Relaxed structures: Zr3TiO8

In Zr3TiO8, every Ti atom was replaced by Si or Hf. Each began in the structure of Zr3TiO8, and the atoms and the lattice relaxed within its symmetry.

Zr3TiO8 (Pmmm), unstable to distortion according to a learned potential, relaxed in r2SCAN (VASP):
{"group": "Pmmm", "cell": {"a": 3.567, "b": 5.025, "c": 7.079}, "sites": [["O", "2m", 0, 0.2487, 0], ["O", "2n", 0, 0.2615, 0.5], ["O", "4v", 0.5, 0.2543, 0.2593], ["Ti", "1h", 0.5, 0.5, 0.5], ["Zr", "1f", 0.5, 0.5, 0], ["Zr", "2q", 0, 0, 0.2564]]}

Zr3TiO8 (Pmmm), unstable to distortion according to a learned potential, relaxed in PBEsol (VASP):
{"group": "Pmmm", "cell": {"a": 3.551, "b": 5.002, "c": 7.044}, "sites": [["O", "2m", 0, 0.2486, 0], ["O", "2n", 0, 0.262, 0.5], ["O", "4v", 0.5, 0.2543, 0.2593], ["Ti", "1h", 0.5, 0.5, 0.5], ["Zr", "1f", 0.5, 0.5, 0], ["Zr", "2q", 0, 0, 0.2564]]}

Zr3SiO8 (Pmmm), unstable to distortion according to a learned potential, relaxed in r2SCAN (VASP):
{"group": "Pmmm", "cell": {"a": 3.642, "b": 4.97, "c": 6.805}, "sites": [["O", "2m", 0, 0.2507, 0], ["O", "2n", 0, 0.2714, 0.5], ["O", "4v", 0.5, 0.2616, 0.2765], ["Si", "1h", 0.5, 0.5, 0.5], ["Zr", "1f", 0.5, 0.5, 0], ["Zr", "2q", 0, 0, 0.2641]]}

Zr3SiO8 (Pmmm), unstable to distortion according to a learned potential, relaxed in PBEsol (VASP):
{"group": "Pmmm", "cell": {"a": 3.602, "b": 4.956, "c": 6.825}, "sites": [["O", "2m", 0, 0.2498, 0], ["O", "2n", 0, 0.2718, 0.5], ["O", "4v", 0.5, 0.261, 0.2743], ["Si", "1h", 0.5, 0.5, 0.5], ["Zr", "1f", 0.5, 0.5, 0], ["Zr", "2q", 0, 0, 0.2631]]}

Zr3HfO8 (Pmmm), unstable to distortion according to a learned potential, relaxed in r2SCAN (VASP):
{"group": "Pmmm", "cell": {"a": 3.59, "b": 5.077, "c": 7.18}, "sites": [["Hf", "1h", 0.5, 0.5, 0.5], ["O", "2m", 0, 0.2496, 0], ["O", "2n", 0, 0.253, 0.5], ["O", "4v", 0.5, 0.2513, 0.2522], ["Zr", "1f", 0.5, 0.5, 0], ["Zr", "2q", 0, 0, 0.2513]]}

Zr3SiO8 (Pmmm), held on the lattice of Zr3TiO8, relaxed in r2SCAN (VASP):
{"group": "Pmmm", "cell": {"a": 3.567, "b": 5.025, "c": 7.079}, "sites": [["O", "2m", 0, 0.2469, 0], ["O", "2n", 0, 0.2698, 0.5], ["O", "4v", 0.5, 0.2626, 0.2727], ["Si", "1h", 0.5, 0.5, 0.5], ["Zr", "1f", 0.5, 0.5, 0], ["Zr", "2q", 0, 0, 0.2635]]}

Zr3SiO8 (Pmmm), held on the lattice of Zr3TiO8, relaxed in PBEsol (VASP):
{"group": "Pmmm", "cell": {"a": 3.551, "b": 5.002, "c": 7.044}, "sites": [["O", "2m", 0, 0.2468, 0], ["O", "2n", 0, 0.2701, 0.5], ["O", "4v", 0.5, 0.262, 0.2713], ["Si", "1h", 0.5, 0.5, 0.5], ["Zr", "1f", 0.5, 0.5, 0], ["Zr", "2q", 0, 0, 0.2624]]}
